Computed properties of Ti2WMoSe8 (Cm)

This crystal was modelled from Ti2NbMoSe8 (Cm; itself made from MoSe2 by substitution) by replacing Nb by W.

r2SCAN+rVV10: meta-GGA DFT (our DFT code), gave the structure
HSE06: hybrid DFT (our DFT code), at the r2SCAN+rVV10 geometry
rVV10: plane-wave DFT (our DFT code), relaxed for itself

Computing times, on virtual CPUs of a shared AMD EPYC server
Method | k-points | One run
r2SCAN+rVV10 (our DFT code) | 8×5×8 | 3.7 min on 2 CPUs
r2SCAN+rVV10 (VASP) | 8×5×8 | not given
rVV10 (our DFT code) | 8×5×8 | 2.3 min on 2 CPUs
r2SCAN (our DFT code) | 8×5×8 | 2.7 min on 2 CPUs
MS1 (VASP) | 8×5×8 | not given
HSE06 (our DFT code) | 8×5×8 | 2.1 min on 16 CPUs
PBEsol+DMFT (w2dynamics) | 10×6×10 | not given
One run is the wall time to compute the 12-atom cell from scratch, at fixed geometry with those k-points, plus any analysis of its bands, orbitals and charges, which differs between methods. DMFT's k-points and times are for primitive cells, which can have fewer atoms, and one run covers its bands and all the iterations of its loop.

HSE06 tends to make a metal's bands too wide and its moments too large, so a GGA is often nearer to measurement. The density of states is a broadened average over interpolated bands, and can be 20% or more from the value at the Fermi level itself.

The crystal is monoclinic (Cm). Its primitive cell in POSCAR format:
Ti2WMoSe8
1.0
0 -3.3618 0
-5.9114 0 0.0018
2.9527 1.6809 -12.8967
Ti Se W Mo
2 8 1 1
Direct
0.875 0.1905 0.7501
0.125 0.8048 0.2499
0.4399 0.1064 0.8799
0.6891 0.0226 0.3782
0.3103 0.9767 0.6206
0.5607 0.894 0.1213
0.937 0.6059 0.8741
0.1874 0.5178 0.3747
0.8131 0.4822 0.6261
0.0626 0.3936 0.1251
0.3752 0.7199 0.7503
0.6248 0.2857 0.2497

Formation energy (eV/atom): r2SCAN+rVV10 gives −0.857, rVV10 gives −0.683
Volume per atom (Å³): r2SCAN+rVV10 gives 21.36, rVV10 gives 21.99
Density of states within 0.4 eV of E_F (states/eV per atom): r2SCAN+rVV10 gives 0.52, HSE06 gives 0.35, rVV10 gives 0.62

It has no band gap in r2SCAN+rVV10, and the states at the Fermi level are mainly Se p, Ti d and Mo d. It has none in HSE06 either. Dynamical mean-field theory (PBEsol+DMFT in w2dynamics; U = 3.2 eV and J = 0.53 eV on Mo d; U = 3.7 eV and J = 0.57 eV on Ti d; a static U of 3 eV on Se p) describes the paramagnet at 600 K. Such results depend on U and J, and some true Mott insulators stay metals. The paramagnet is a Fermi liquid. It has a mass enhancement of 1.1 and no large unscreened d moment.